Relaxed structures: In8P4As3Sb

In In8P4As3Sb, one As atom in 9 (site 3 of 3) was replaced by S, Ge or Se. All runs used one cell of 48 atoms, in which the atoms and the lattice relaxed.

In8P4As3Sb (P3m1), relaxed in HSE06:
{"group": "P3m1", "cell": {"a": 4.274, "c": 28.085}, "sites": [["As", "1b", "1/3", "2/3", 0.2187], ["As", "1b", "1/3", "2/3", 0.4652], ["As", "1c", "2/3", "1/3", 0.5916], ["In", "1b", "1/3", "2/3", 0.1243], ["In", "1b", "1/3", "2/3", 0.3709], ["In", "1b", "1/3", "2/3", 0.624], ["In", "1b", "1/3", "2/3", 0.8849], ["In", "1c", "2/3", "1/3", 0.0043], ["In", "1c", "2/3", "1/3", 0.251], ["In", "1c", "2/3", "1/3", 0.4975], ["In", "1c", "2/3", "1/3", 0.7441], ["P", "1b", "1/3", "2/3", 0.7153], ["P", "1b", "1/3", "2/3", 0.976], ["P", "1c", "2/3", "1/3", 0.0959], ["P", "1c", "2/3", "1/3", 0.3424], ["Sb", "1c", "2/3", "1/3", 0.8442]]}

S substituting for As (site 3 of 3) in In8P4As3Sb (P3m1), 1 in 9, relaxed in r2SCAN:
{"group": "P31m", "cell": {"a": 7.427, "c": 28.063}, "sites": [["As", "2b", "1/3", "2/3", 0.5905], ["As", "3c", 0, 0.3331, 0.4654], ["As", "3c", 0, 0.3336, 0.2191], ["In", "1a", 0, 0, 0.0047], ["In", "1a", 0, 0, 0.2505], ["In", "1a", 0, 0, 0.496], ["In", "1a", 0, 0, 0.7448], ["In", "2b", "1/3", "2/3", 0.0049], ["In", "2b", "1/3", "2/3", 0.251], ["In", "2b", "1/3", "2/3", 0.496], ["In", "2b", "1/3", "2/3", 0.7431], ["In", "3c", 0, 0.3323, 0.37], ["In", "3c", 0, 0.3334, 0.1244], ["In", "3c", 0, 0.3346, 0.8857], ["In", "3c", 0, 0.3355, 0.6242], ["P", "1a", 0, 0, 0.0965], ["P", "1a", 0, 0, 0.3424], ["P", "2b", "1/3", "2/3", 0.0966], ["P", "2b", "1/3", "2/3", 0.3431], ["P", "3c", 0, 0.3308, 0.715], ["P", "3c", 0, 0.3337, 0.9766], ["S", "1a", 0, 0, 0.5917], ["Sb", "1a", 0, 0, 0.8448], ["Sb", "2b", "1/3", "2/3", 0.8436]]}

S substituting for As (site 3 of 3) in In8P4As3Sb (P3m1), 1 in 9, relaxed in PBEsol:
{"group": "P31m", "cell": {"a": 7.391, "c": 27.922}, "sites": [["As", "2b", "1/3", "2/3", 0.5905], ["As", "3c", 0, 0.3329, 0.4653], ["As", "3c", 0, 0.3337, 0.2189], ["In", "1a", 0, 0, 0.0046], ["In", "1a", 0, 0, 0.2504], ["In", "1a", 0, 0, 0.4964], ["In", "1a", 0, 0, 0.745], ["In", "2b", "1/3", "2/3", 0.0049], ["In", "2b", "1/3", "2/3", 0.2511], ["In", "2b", "1/3", "2/3", 0.4959], ["In", "2b", "1/3", "2/3", 0.7429], ["In", "3c", 0, 0.3322, 0.3698], ["In", "3c", 0, 0.3334, 0.1241], ["In", "3c", 0, 0.3346, 0.6244], ["In", "3c", 0, 0.335, 0.8859], ["P", "1a", 0, 0, 0.0964], ["P", "1a", 0, 0, 0.3423], ["P", "2b", "1/3", "2/3", 0.0966], ["P", "2b", "1/3", "2/3", 0.3431], ["P", "3c", 0, 0.3306, 0.7153], ["P", "3c", 0, 0.3337, 0.9767], ["S", "1a", 0, 0, 0.5918], ["Sb", "1a", 0, 0, 0.845], ["Sb", "2b", "1/3", "2/3", 0.8434]]}

S substituting for As (site 3 of 3) in In8P4As3Sb (P3m1), 1 in 9, relaxed in HSE06:
{"group": "P31m", "cell": {"a": 7.423, "c": 28.038}, "sites": [["As", "2b", "1/3", "2/3", 0.4092], ["As", "3c", 0, 0.6664, 0.781], ["As", "3c", 0, 0.6669, 0.5345], ["In", "1a", 0, 0, 0.2551], ["In", "1a", 0, 0, 0.5039], ["In", "1a", 0, 0, 0.7495], ["In", "1a", 0, 0, 0.9955], ["In", "2b", "1/3", "2/3", 0.2569], ["In", "2b", "1/3", "2/3", 0.5038], ["In", "2b", "1/3", "2/3", 0.7491], ["In", "2b", "1/3", "2/3", 0.9953], ["In", "3c", 0, 0.6648, 0.3756], ["In", "3c", 0, 0.6654, 0.1144], ["In", "3c", 0, 0.6666, 0.8759], ["In", "3c", 0, 0.6676, 0.63], ["P", "1a", 0, 0, 0.6575], ["P", "1a", 0, 0, 0.9037], ["P", "2b", "1/3", "2/3", 0.657], ["P", "2b", "1/3", "2/3", 0.9036], ["P", "3c", 0, 0.6663, 0.0235], ["P", "3c", 0, 0.6692, 0.2848], ["S", "1a", 0, 0, 0.4081], ["Sb", "1a", 0, 0, 0.1551], ["Sb", "2b", "1/3", "2/3", 0.1564]]}

Ge substituting for As (site 3 of 3) in In8P4As3Sb (P3m1), 1 in 9, relaxed in r2SCAN:
{"group": "P31m", "cell": {"a": 7.387, "c": 28.286}, "sites": [["As", "2b", "1/3", "2/3", 0.4089], ["As", "3c", 0, 0.667, 0.7813], ["As", "3c", 0, 0.6671, 0.5357], ["Ge", "1a", 0, 0, 0.4096], ["In", "1a", 0, 0, 0.2586], ["In", "1a", 0, 0, 0.5015], ["In", "1a", 0, 0, 0.7482], ["In", "1a", 0, 0, 0.9941], ["In", "2b", "1/3", "2/3", 0.2573], ["In", "2b", "1/3", "2/3", 0.5029], ["In", "2b", "1/3", "2/3", 0.7487], ["In", "2b", "1/3", "2/3", 0.9942], ["In", "3c", 0, 0.6657, 0.629], ["In", "3c", 0, 0.6667, 0.8746], ["In", "3c", 0, 0.6677, 0.1132], ["In", "3c", 0, 0.6717, 0.3773], ["P", "1a", 0, 0, 0.6577], ["P", "1a", 0, 0, 0.9036], ["P", "2b", "1/3", "2/3", 0.6583], ["P", "2b", "1/3", "2/3", 0.9036], ["P", "3c", 0, 0.6648, 0.2854], ["P", "3c", 0, 0.6669, 0.0232], ["Sb", "1a", 0, 0, 0.1572], ["Sb", "2b", "1/3", "2/3", 0.1564]]}

Ge substituting for As (site 3 of 3) in In8P4As3Sb (P3m1), 1 in 9, relaxed in PBEsol:
{"group": "P31m", "cell": {"a": 7.351, "c": 28.184}, "sites": [["As", "2b", "1/3", "2/3", 0.4088], ["As", "3c", 0, 0.6671, 0.7814], ["As", "3c", 0, 0.6671, 0.5359], ["Ge", "1a", 0, 0, 0.4099], ["In", "1a", 0, 0, 0.2587], ["In", "1a", 0, 0, 0.5018], ["In", "1a", 0, 0, 0.7482], ["In", "1a", 0, 0, 0.994], ["In", "2b", "1/3", "2/3", 0.2573], ["In", "2b", "1/3", "2/3", 0.5028], ["In", "2b", "1/3", "2/3", 0.7488], ["In", "2b", "1/3", "2/3", 0.9941], ["In", "3c", 0, 0.6656, 0.6294], ["In", "3c", 0, 0.6667, 0.8747], ["In", "3c", 0, 0.6678, 0.1127], ["In", "3c", 0, 0.6715, 0.3769], ["P", "1a", 0, 0, 0.6577], ["P", "1a", 0, 0, 0.9036], ["P", "2b", "1/3", "2/3", 0.6584], ["P", "2b", "1/3", "2/3", 0.9036], ["P", "3c", 0, 0.6647, 0.2853], ["P", "3c", 0, 0.6669, 0.023], ["Sb", "1a", 0, 0, 0.1575], ["Sb", "2b", "1/3", "2/3", 0.1565]]}

Ge substituting for As (site 3 of 3) in In8P4As3Sb (P3m1), 1 in 9, relaxed in HSE06:
{"group": "P31m", "cell": {"a": 7.384, "c": 28.249}, "sites": [["As", "2b", "1/3", "2/3", 0.5912], ["As", "3c", 0, 0.333, 0.4642], ["As", "3c", 0, 0.333, 0.2186], ["Ge", "1a", 0, 0, 0.5903], ["In", "1a", 0, 0, 0.0058], ["In", "1a", 0, 0, 0.2516], ["In", "1a", 0, 0, 0.4982], ["In", "1a", 0, 0, 0.7416], ["In", "2b", "1/3", "2/3", 0.0057], ["In", "2b", "1/3", "2/3", 0.2512], ["In", "2b", "1/3", "2/3", 0.4971], ["In", "2b", "1/3", "2/3", 0.7429], ["In", "3c", 0, 0.3287, 0.6231], ["In", "3c", 0, 0.3324, 0.8868], ["In", "3c", 0, 0.3333, 0.1252], ["In", "3c", 0, 0.3343, 0.3708], ["P", "1a", 0, 0, 0.0963], ["P", "1a", 0, 0, 0.3422], ["P", "2b", "1/3", "2/3", 0.0963], ["P", "2b", "1/3", "2/3", 0.3416], ["P", "3c", 0, 0.3331, 0.9767], ["P", "3c", 0, 0.3352, 0.715], ["Sb", "1a", 0, 0, 0.843], ["Sb", "2b", "1/3", "2/3", 0.8438]]}

Se substituting for As (site 3 of 3) in In8P4As3Sb (P3m1), 1 in 9, relaxed in r2SCAN:
{"group": "P31m", "cell": {"a": 7.438, "c": 28.123}, "sites": [["As", "2b", "1/3", "2/3", 0.4096], ["As", "3c", 0, 0.6649, 0.5357], ["As", "3c", 0, 0.6667, 0.7813], ["In", "1a", 0, 0, 0.2554], ["In", "1a", 0, 0, 0.5073], ["In", "1a", 0, 0, 0.7497], ["In", "1a", 0, 0, 0.995], ["In", "2b", "1/3", "2/3", 0.2554], ["In", "2b", "1/3", "2/3", 0.5043], ["In", "2b", "1/3", "2/3", 0.7497], ["In", "2b", "1/3", "2/3", 0.995], ["In", "3c", 0, 0.655, 0.3743], ["In", "3c", 0, 0.6666, 0.1138], ["In", "3c", 0, 0.6666, 0.6309], ["In", "3c", 0, 0.6667, 0.8758], ["P", "1a", 0, 0, 0.6579], ["P", "1a", 0, 0, 0.9035], ["P", "2b", "1/3", "2/3", 0.6579], ["P", "2b", "1/3", "2/3", 0.9035], ["P", "3c", 0, 0.6667, 0.0231], ["P", "3c", 0, 0.6672, 0.2839], ["Sb", "1a", 0, 0, 0.1553], ["Sb", "2b", "1/3", "2/3", 0.1553], ["Se", "1a", 0, 0, 0.4085]]}

Se substituting for As (site 3 of 3) in In8P4As3Sb (P3m1), 1 in 9, relaxed in PBEsol:
{"group": "P31m", "cell": {"a": 7.403, "c": 27.982}, "sites": [["As", "2b", "1/3", "2/3", 0.5904], ["As", "3c", 0, 0.3334, 0.2186], ["As", "3c", 0, 0.3351, 0.4641], ["In", "1a", 0, 0, 0.0049], ["In", "1a", 0, 0, 0.2502], ["In", "1a", 0, 0, 0.4929], ["In", "1a", 0, 0, 0.7447], ["In", "2b", "1/3", "2/3", 0.0049], ["In", "2b", "1/3", "2/3", 0.2503], ["In", "2b", "1/3", "2/3", 0.4956], ["In", "2b", "1/3", "2/3", 0.7446], ["In", "3c", 0, 0.3332, 0.3689], ["In", "3c", 0, 0.3333, 0.124], ["In", "3c", 0, 0.3335, 0.8864], ["In", "3c", 0, 0.3443, 0.6258], ["P", "1a", 0, 0, 0.0965], ["P", "1a", 0, 0, 0.3421], ["P", "2b", "1/3", "2/3", 0.0965], ["P", "2b", "1/3", "2/3", 0.3421], ["P", "3c", 0, 0.3327, 0.7164], ["P", "3c", 0, 0.3334, 0.9771], ["Sb", "1a", 0, 0, 0.8448], ["Sb", "2b", "1/3", "2/3", 0.8447], ["Se", "1a", 0, 0, 0.5916]]}

Se substituting for As (site 3 of 3) in In8P4As3Sb (P3m1), 1 in 9, relaxed in HSE06:
{"group": "P31m", "cell": {"a": 7.434, "c": 28.097}, "sites": [["As", "2b", "1/3", "2/3", 0.5907], ["As", "3c", 0, 0.3333, 0.2186], ["As", "3c", 0, 0.3351, 0.4645], ["In", "1a", 0, 0, 0.0048], ["In", "1a", 0, 0, 0.2503], ["In", "1a", 0, 0, 0.4928], ["In", "1a", 0, 0, 0.7447], ["In", "2b", "1/3", "2/3", 0.0048], ["In", "2b", "1/3", "2/3", 0.2503], ["In", "2b", "1/3", "2/3", 0.4959], ["In", "2b", "1/3", "2/3", 0.7446], ["In", "3c", 0, 0.3333, 0.124], ["In", "3c", 0, 0.3334, 0.3691], ["In", "3c", 0, 0.3334, 0.8861], ["In", "3c", 0, 0.3447, 0.6258], ["P", "1a", 0, 0, 0.0964], ["P", "1a", 0, 0, 0.3422], ["P", "2b", "1/3", "2/3", 0.0964], ["P", "2b", "1/3", "2/3", 0.3421], ["P", "3c", 0, 0.3328, 0.7162], ["P", "3c", 0, 0.3334, 0.9768], ["Sb", "1a", 0, 0, 0.8448], ["Sb", "2b", "1/3", "2/3", 0.8447], ["Se", "1a", 0, 0, 0.5917]]}
